Relaxed structures: Sr2MnSnO6

Biaxial strain was applied to Sr2MnSnO6 in the (001) plane. Positive strain is tensile. The atoms and the rest of the lattice relaxed, so that the only stress is the imposed one.

Sr2MnSnO6 (I4/m), spin-polarized, relaxed in HSE06:
{"group": "I4/m", "cell": {"a": 5.508, "c": 7.9}, "sites": [["Mn", "2a", 0, 0, 0], ["O", "4e", 0, 0, 0.2408], ["O", "8h", 0.2053, 0.7235, 0], ["Sn", "2b", 0, 0, 0.5], ["Sr", "4d", 0, 0.5, 0.25]]}

Sr2MnSnO6 (I4/m), -2.4% biaxial strain in the (001) plane, spin-polarized, relaxed in HSE06:
{"group": "I4/m", "cell": {"a": 5.376, "c": 8.051}, "sites": [["Mn", "2a", 0, 0, 0], ["O", "4e", 0, 0, 0.2406], ["O", "8h", 0.1955, 0.7142, 0], ["Sn", "2b", 0, 0, 0.5], ["Sr", "4d", 0, 0.5, 0.25]]}

Sr2MnSnO6 (I4/m), -2.4% biaxial strain in the (001) plane, spin-polarized, relaxed in PBEsol:
{"group": "I4/m", "cell": {"a": 5.36, "c": 8.093}, "sites": [["Mn", "2a", 0, 0, 0], ["O", "4e", 0, 0, 0.2404], ["O", "8h", 0.1881, 0.7081, 0], ["Sn", "2b", 0, 0, 0.5], ["Sr", "4d", 0, 0.5, 0.25]]}

Sr2MnSnO6 (I4/m), -2.4% biaxial strain in the (001) plane, spin-polarized, relaxed in r2SCAN:
{"group": "I4/m", "cell": {"a": 5.387, "c": 8.081}, "sites": [["Mn", "2a", 0, 0, 0], ["O", "4e", 0, 0, 0.2411], ["O", "8h", 0.1948, 0.713, 0], ["Sn", "2b", 0, 0, 0.5], ["Sr", "4d", 0, 0.5, 0.25]]}

Sr2MnSnO6 (I4/m), -2.4% biaxial strain in the (001) plane, spin-polarized, relaxed in r2SCAN+rVV10:
{"group": "I4/m", "cell": {"a": 5.37, "c": 8.06}, "sites": [["Mn", "2a", 0, 0, 0], ["O", "4e", 0, 0, 0.241], ["O", "8h", 0.1942, 0.7126, 0], ["Sn", "2b", 0, 0, 0.5], ["Sr", "4d", 0, 0.5, 0.25]]}

Sr2MnSnO6 (I4/m), -1.2% biaxial strain in the (001) plane, spin-polarized, relaxed in HSE06:
{"group": "I4/m", "cell": {"a": 5.442, "c": 7.972}, "sites": [["Mn", "2a", 0, 0, 0], ["O", "4e", 0, 0, 0.2407], ["O", "8h", 0.2006, 0.719, 0], ["Sn", "2b", 0, 0, 0.5], ["Sr", "4d", 0, 0.5, 0.25]]}

Sr2MnSnO6 (I4/m), -1.2% biaxial strain in the (001) plane, spin-polarized, relaxed in PBEsol:
{"group": "I4/m", "cell": {"a": 5.425, "c": 8.012}, "sites": [["Mn", "2a", 0, 0, 0], ["O", "4e", 0, 0, 0.2404], ["O", "8h", 0.1928, 0.7124, 0], ["Sn", "2b", 0, 0, 0.5], ["Sr", "4d", 0, 0.5, 0.25]]}

Sr2MnSnO6 (I4/m), -1.2% biaxial strain in the (001) plane, spin-polarized, relaxed in r2SCAN:
{"group": "I4/m", "cell": {"a": 5.453, "c": 8.001}, "sites": [["Mn", "2a", 0, 0, 0], ["O", "4e", 0, 0, 0.2412], ["O", "8h", 0.1999, 0.7178, 0], ["Sn", "2b", 0, 0, 0.5], ["Sr", "4d", 0, 0.5, 0.25]]}

Sr2MnSnO6 (I4/m), -1.2% biaxial strain in the (001) plane, spin-polarized, relaxed in r2SCAN+rVV10:
{"group": "I4/m", "cell": {"a": 5.436, "c": 7.98}, "sites": [["Mn", "2a", 0, 0, 0], ["O", "4e", 0, 0, 0.2411], ["O", "8h", 0.1995, 0.7175, 0], ["Sn", "2b", 0, 0, 0.5], ["Sr", "4d", 0, 0.5, 0.25]]}

Sr2MnSnO6 (I4/m), +1.2% biaxial strain in the (001) plane, spin-polarized, relaxed in HSE06:
{"group": "I4/m", "cell": {"a": 5.574, "c": 7.835}, "sites": [["Mn", "2a", 0, 0, 0], ["O", "4e", 0, 0, 0.2409], ["O", "8h", 0.2098, 0.7278, 0], ["Sn", "2b", 0, 0, 0.5], ["Sr", "4d", 0, 0.5, 0.25]]}

Sr2MnSnO6 (I4/m), +1.2% biaxial strain in the (001) plane, spin-polarized, relaxed in PBEsol:
{"group": "I4/m", "cell": {"a": 5.557, "c": 7.872}, "sites": [["Mn", "2a", 0, 0, 0], ["O", "4e", 0, 0, 0.2404], ["O", "8h", 0.201, 0.72, 0], ["Sn", "2b", 0, 0, 0.5], ["Sr", "4d", 0, 0.5, 0.25]]}

Sr2MnSnO6 (I4/m), +1.2% biaxial strain in the (001) plane, spin-polarized, relaxed in r2SCAN:
{"group": "I4/m", "cell": {"a": 5.585, "c": 7.862}, "sites": [["Mn", "2a", 0, 0, 0], ["O", "4e", 0, 0, 0.2412], ["O", "8h", 0.2092, 0.7265, 0], ["Sn", "2b", 0, 0, 0.5], ["Sr", "4d", 0, 0.5, 0.25]]}

Sr2MnSnO6 (I4/m), +1.2% biaxial strain in the (001) plane, spin-polarized, relaxed in r2SCAN+rVV10:
{"group": "I4/m", "cell": {"a": 5.568, "c": 7.841}, "sites": [["Mn", "2a", 0, 0, 0], ["O", "4e", 0, 0, 0.2412], ["O", "8h", 0.2092, 0.7267, 0], ["Sn", "2b", 0, 0, 0.5], ["Sr", "4d", 0, 0.5, 0.25]]}

Sr2MnSnO6 (I4/m), +2.4% biaxial strain in the (001) plane, spin-polarized, relaxed in HSE06:
{"group": "I4/m", "cell": {"a": 5.64, "c": 7.777}, "sites": [["Mn", "2a", 0, 0, 0], ["O", "4e", 0, 0, 0.241], ["O", "8h", 0.2138, 0.7316, 0], ["Sn", "2b", 0, 0, 0.5], ["Sr", "4d", 0, 0.5, 0.25]]}

Sr2MnSnO6 (I4/m), +2.4% biaxial strain in the (001) plane, spin-polarized, relaxed in PBEsol:
{"group": "I4/m", "cell": {"a": 5.623, "c": 7.811}, "sites": [["Mn", "2a", 0, 0, 0], ["O", "4e", 0, 0, 0.2404], ["O", "8h", 0.2043, 0.723, 0], ["Sn", "2b", 0, 0, 0.5], ["Sr", "4d", 0, 0.5, 0.25]]}

Sr2MnSnO6 (I4/m), +2.4% biaxial strain in the (001) plane, spin-polarized, relaxed in r2SCAN:
{"group": "I4/m", "cell": {"a": 5.652, "c": 7.802}, "sites": [["Mn", "2a", 0, 0, 0], ["O", "4e", 0, 0, 0.2412], ["O", "8h", 0.2133, 0.7303, 0], ["Sn", "2b", 0, 0, 0.5], ["Sr", "4d", 0, 0.5, 0.25]]}

Sr2MnSnO6 (I4/m), +2.4% biaxial strain in the (001) plane, spin-polarized, relaxed in r2SCAN+rVV10:
{"group": "I4/m", "cell": {"a": 5.634, "c": 7.782}, "sites": [["Mn", "2a", 0, 0, 0], ["O", "4e", 0, 0, 0.2412], ["O", "8h", 0.2136, 0.7307, 0], ["Sn", "2b", 0, 0, 0.5], ["Sr", "4d", 0, 0.5, 0.25]]}

Sr2MnSnO6 (I4/m), +2.4% biaxial strain in the (001) plane, other dimensions held, spin-polarized, relaxed in HSE06:
{"group": "I4/m", "cell": {"a": 5.64, "c": 7.9}, "sites": [["Mn", "2a", 0, 0, 0], ["O", "4e", 0, 0, 0.241], ["O", "8h", 0.2106, 0.7283, 0], ["Sn", "2b", 0, 0, 0.5], ["Sr", "4d", 0, 0.5, 0.25]]}

Sr2MnSnO6 (I4/m), +2.4% biaxial strain in the (001) plane, other dimensions held, spin-polarized, relaxed in PBEsol:
{"group": "I4/m", "cell": {"a": 5.623, "c": 7.938}, "sites": [["Mn", "2a", 0, 0, 0], ["O", "4e", 0, 0, 0.2404], ["O", "8h", 0.2016, 0.7204, 0], ["Sn", "2b", 0, 0, 0.5], ["Sr", "4d", 0, 0.5, 0.25]]}

Sr2MnSnO6 (I4/m), +2.4% biaxial strain in the (001) plane, other dimensions held, spin-polarized, relaxed in r2SCAN:
{"group": "I4/m", "cell": {"a": 5.652, "c": 7.928}, "sites": [["Mn", "2a", 0, 0, 0], ["O", "4e", 0, 0, 0.2413], ["O", "8h", 0.2097, 0.7267, 0], ["Sn", "2b", 0, 0, 0.5], ["Sr", "4d", 0, 0.5, 0.25]]}

Sr2MnSnO6 (I4/m), +2.4% biaxial strain in the (001) plane, other dimensions held, spin-polarized, relaxed in r2SCAN+rVV10:
{"group": "I4/m", "cell": {"a": 5.634, "c": 7.907}, "sites": [["Mn", "2a", 0, 0, 0], ["O", "4e", 0, 0, 0.2412], ["O", "8h", 0.2101, 0.7272, 0], ["Sn", "2b", 0, 0, 0.5], ["Sr", "4d", 0, 0.5, 0.25]]}
